Relaxed structures: Hf3NbCN2

In Hf3NbCN2, one C atom in 5 was replaced by O or Si. All runs used one cell of 35 atoms, in which the atoms and the lattice relaxed.

O substituting for C in Hf3NbCN2 (I4mm), 1 in 5, relaxed in r2SCAN:
{"group": "I4", "cell": {"a": 10.088, "c": 9.045}, "sites": [["C", "8c", 0.1008, 0.698, 0.0024], ["Hf", "2a", 0, 0, 0.7547], ["Hf", "4b", 0, 0.5, 0.4982], ["Hf", "8c", 0.0993, 0.1996, 0.001], ["Hf", "8c", 0.1003, 0.6997, 0.2397], ["Hf", "8c", 0.1011, 0.2002, 0.4961], ["N", "4b", 0, 0.5, 0.2475], ["N", "8c", 0.0993, 0.199, 0.7439], ["N", "8c", 0.1012, 0.2027, 0.248], ["Nb", "2a", 0, 0, 0.2549], ["Nb", "8c", 0.0992, 0.7041, 0.7656], ["O", "2a", 0, 0, 0.5123]]}

O substituting for C in Hf3NbCN2 (I4mm), 1 in 5, relaxed in PBEsol:
{"group": "I4", "cell": {"a": 10.013, "c": 9.007}, "sites": [["C", "8c", 0.1006, 0.6987, 0.0014], ["Hf", "2a", 0, 0, 0.7513], ["Hf", "4b", 0, 0.5, 0.4982], ["Hf", "8c", 0.0995, 0.2, 0.0004], ["Hf", "8c", 0.1003, 0.6999, 0.2394], ["Hf", "8c", 0.1008, 0.2003, 0.4971], ["N", "4b", 0, 0.5, 0.2477], ["N", "8c", 0.0995, 0.1994, 0.7453], ["N", "8c", 0.1008, 0.202, 0.2481], ["Nb", "2a", 0, 0, 0.2588], ["Nb", "8c", 0.0996, 0.7028, 0.7652], ["O", "2a", 0, 0, 0.5106]]}

Si substituting for C in Hf3NbCN2 (I4mm), 1 in 5, relaxed in r2SCAN:
{"group": "I4", "cell": {"a": 10.206, "c": 9.118}, "sites": [["C", "8c", 0.0947, 0.7, 0.0029], ["Hf", "2a", 0, 0, 0.7548], ["Hf", "4b", 0, 0.5, 0.4999], ["Hf", "8c", 0.0975, 0.7015, 0.2401], ["Hf", "8c", 0.1011, 0.1997, 0.9997], ["Hf", "8c", 0.1056, 0.2122, 0.4992], ["N", "4b", 0, 0.5, 0.2488], ["N", "8c", 0.1018, 0.2016, 0.7495], ["N", "8c", 0.1027, 0.2031, 0.2469], ["Nb", "2a", 0, 0, 0.2354], ["Nb", "8c", 0.0975, 0.7022, 0.7669], ["Si", "2a", 0, 0, 0.492]]}

Si substituting for C in Hf3NbCN2 (I4mm), 1 in 5, relaxed in PBEsol:
{"group": "I4", "cell": {"a": 10.134, "c": 9.067}, "sites": [["C", "8c", 0.0948, 0.7006, 0.002], ["Hf", "2a", 0, 0, 0.7563], ["Hf", "4b", 0, 0.5, 0.4999], ["Hf", "8c", 0.0975, 0.7016, 0.2403], ["Hf", "8c", 0.1016, 0.2006, 0.9996], ["Hf", "8c", 0.1057, 0.2128, 0.4995], ["N", "4b", 0, 0.5, 0.2489], ["N", "8c", 0.1016, 0.2015, 0.7496], ["N", "8c", 0.1024, 0.2026, 0.2472], ["Nb", "2a", 0, 0, 0.2367], ["Nb", "8c", 0.0976, 0.7018, 0.7659], ["Si", "2a", 0, 0, 0.4933]]}
